Crystal record: SnMoS5 (Pmn21)

This crystal was built from TiMoS5 (Pmn21; itself made from Ta2O5 by substitution) by replacing Ti by Sn.

How was it computed?
The geometry is from PBEsol (VASP, 450 eV cutoff) under symmetry constraints.

Computing times, on virtual CPUs of a shared server
Method | k-points | One run
PBEsol (VASP) | 6×6×2 | 2.9 min on 4 CPUs
One run is the wall time to compute the 14-atom cell from scratch, at fixed geometry with those k-points, plus any analysis of its bands, orbitals and charges, which differs between methods.

An atom moved by 1.9 Å as the cell relaxed, so its bonds may not be those that it was built with. The cell's proportions changed by 25% as it relaxed. A machine-learned potential finds that this structure, once disturbed, distorts and gains at least 60 meV per atom. The density of states is a broadened average over interpolated bands, and can be 20% or more from the value at the Fermi level itself. The formation energy's elemental references include the S8 molecule.

Where are the atoms?
Orthorhombic, Pmn21 (No. 31), with a = 4.710 Å, b = 4.701 Å, c = 17.078 Å
S 2a (0, 0.049, 0.2802), 2a (0, 0.964, 0.6796), 2a (0, 0.489, 0.1329), 2a (0, 0.763, 0.9295), 2a (0, 0.066, 0.0131)
Sn 2a (0, 0.167, 0.8206)
Mo 2a (0, 0.938, 0.1440)

What does the calculation predict?
Property | PBEsol
Formation energy (eV/atom) | −0.154
Volume per atom (Å³) | 27.01
Density of states within 0.4 eV of E_F (states/eV per atom) | 0.39

It has no band gap in PBEsol, and the states at the Fermi level are mainly S p and Mo d. Local-orbital PBEsol in the program SIESTA has no result, as its relaxation didn't settle in 14 steps. Local-orbital PBE in the program CP2K has no result, as its relaxation didn't settle in 14 steps.